Relaxed structures: Mn3Si4

In Mn3Si4, one Si atom in 20 (next to 8 Mn and 6 Si) was replaced by Zn, Ge or In. All runs used one cell of 35 atoms, in which the atoms and the lattice relaxed.

Mn3Si4 (I4/mmm), spin-polarized, relaxed in PBEsol:
{"group": "I4/mmm", "cell": {"a": 2.874, "c": 18.4}, "sites": [["Mn", "2a", 0, 0, 0], ["Mn", "4e", 0, 0, 0.1499], ["Si", "4e", 0, 0, 0.2895], ["Si", "4e", 0, 0, 0.4285]]}

Zn substituting for Si (next to 8 Mn and 6 Si) in Mn3Si4 (I4/mmm), 1 in 20, spin-polarized, relaxed in PBEsol:
{"group": "I4", "cell": {"a": 6.462, "c": 18.365}, "sites": [["Mn", "2a", 0, 0, 0.4492], ["Mn", "2a", 0, 0, 0.6005], ["Mn", "2a", 0, 0, 0.7505], ["Mn", "8c", 0.099, 0.6867, 0.0986], ["Mn", "8c", 0.101, 0.7008, 0.9501], ["Mn", "8c", 0.1021, 0.6953, 0.2511], ["Si", "2a", 0, 0, 0.0294], ["Si", "2a", 0, 0, 0.3095], ["Si", "2a", 0, 0, 0.8896], ["Si", "8c", 0.0997, 0.6993, 0.3889], ["Si", "8c", 0.1007, 0.7004, 0.8112], ["Si", "8c", 0.1035, 0.7057, 0.5275], ["Si", "8c", 0.1059, 0.7035, 0.6726], ["Zn", "2a", 0, 0, 0.1716]]}

Zn substituting for Si (next to 8 Mn and 6 Si) in Mn3Si4 (I4/mmm), 1 in 20, spin-polarized, relaxed in r2SCAN (doubtful):
{"group": "I4", "cell": {"a": 6.47, "c": 18.528}, "sites": [["Mn", "2a", 0, 0, 0.4473], ["Mn", "2a", 0, 0, 0.5999], ["Mn", "2a", 0, 0, 0.7525], ["Mn", "8c", 0.0865, 0.6742, 0.0989], ["Mn", "8c", 0.1011, 0.7005, 0.9493], ["Mn", "8c", 0.1028, 0.6943, 0.2523], ["Si", "2a", 0, 0, 0.0263], ["Si", "2a", 0, 0, 0.3093], ["Si", "2a", 0, 0, 0.8891], ["Si", "8c", 0.1004, 0.6988, 0.3882], ["Si", "8c", 0.1014, 0.6994, 0.8117], ["Si", "8c", 0.1073, 0.7148, 0.5246], ["Si", "8c", 0.1089, 0.713, 0.6759], ["Zn", "2a", 0, 0, 0.1718]]}

Ge substituting for Si (next to 8 Mn and 6 Si) in Mn3Si4 (I4/mmm), 1 in 20, spin-polarized, relaxed in PBEsol:
{"group": "I4", "cell": {"a": 6.446, "c": 18.434}, "sites": [["Ge", "2a", 0, 0, 0.1721], ["Mn", "2a", 0, 0, 0.4495], ["Mn", "2a", 0, 0, 0.5995], ["Mn", "2a", 0, 0, 0.7505], ["Mn", "8c", 0.0993, 0.6977, 0.0994], ["Mn", "8c", 0.1002, 0.7002, 0.9498], ["Mn", "8c", 0.1008, 0.6986, 0.2508], ["Si", "2a", 0, 0, 0.0268], ["Si", "2a", 0, 0, 0.3122], ["Si", "2a", 0, 0, 0.8892], ["Si", "8c", 0.0968, 0.7029, 0.6716], ["Si", "8c", 0.1002, 0.6992, 0.3896], ["Si", "8c", 0.1002, 0.7013, 0.5282], ["Si", "8c", 0.1005, 0.6999, 0.8108]]}

Ge substituting for Si (next to 8 Mn and 6 Si) in Mn3Si4 (I4/mmm), 1 in 20, spin-polarized, relaxed in r2SCAN (doubtful):
{"group": "I4", "cell": {"a": 6.453, "c": 18.447}, "sites": [["Ge", "2a", 0, 0, 0.9738], ["Mn", "2a", 0, 0, 0.2483], ["Mn", "2a", 0, 0, 0.3996], ["Mn", "2a", 0, 0, 0.5518], ["Mn", "8c", 0.0882, 0.6936, 0.8994], ["Mn", "8c", 0.1004, 0.7001, 0.7492], ["Mn", "8c", 0.1012, 0.6987, 0.0514], ["Si", "2a", 0, 0, 0.1125], ["Si", "2a", 0, 0, 0.6889], ["Si", "2a", 0, 0, 0.825], ["Si", "8c", 0.1003, 0.7108, 0.4725], ["Si", "8c", 0.1006, 0.6986, 0.1893], ["Si", "8c", 0.1007, 0.6993, 0.6111], ["Si", "8c", 0.1048, 0.7096, 0.3272]]}

In substituting for Si (next to 8 Mn and 6 Si) in Mn3Si4 (I4/mmm), 1 in 20, spin-polarized, relaxed in PBEsol:
{"group": "I4", "cell": {"a": 6.492, "c": 18.529}, "sites": [["In", "2a", 0, 0, 0.1697], ["Mn", "2a", 0, 0, 0.4481], ["Mn", "2a", 0, 0, 0.6001], ["Mn", "2a", 0, 0, 0.752], ["Mn", "8c", 0.098, 0.675, 0.0968], ["Mn", "8c", 0.1015, 0.7017, 0.9498], ["Mn", "8c", 0.1034, 0.6936, 0.2531], ["Si", "2a", 0, 0, 0.0254], ["Si", "2a", 0, 0, 0.3132], ["Si", "2a", 0, 0, 0.8889], ["Si", "8c", 0.1001, 0.6974, 0.3893], ["Si", "8c", 0.1017, 0.7001, 0.8119], ["Si", "8c", 0.1017, 0.7101, 0.6733], ["Si", "8c", 0.1068, 0.711, 0.5265]]}

In substituting for Si (next to 8 Mn and 6 Si) in Mn3Si4 (I4/mmm), 1 in 20, spin-polarized, relaxed in r2SCAN (doubtful):
{"group": "I4", "cell": {"a": 6.493, "c": 18.671}, "sites": [["In", "2a", 0, 0, 0.9693], ["Mn", "2a", 0, 0, 0.2469], ["Mn", "2a", 0, 0, 0.4001], ["Mn", "2a", 0, 0, 0.5535], ["Mn", "8c", 0.0912, 0.6661, 0.8972], ["Mn", "8c", 0.1013, 0.7012, 0.7489], ["Mn", "8c", 0.1039, 0.6934, 0.0539], ["Si", "2a", 0, 0, 0.1128], ["Si", "2a", 0, 0, 0.6886], ["Si", "2a", 0, 0, 0.8229], ["Si", "8c", 0.1007, 0.6974, 0.1887], ["Si", "8c", 0.1014, 0.715, 0.4761], ["Si", "8c", 0.1019, 0.6994, 0.6124], ["Si", "8c", 0.1083, 0.7168, 0.3243]]}
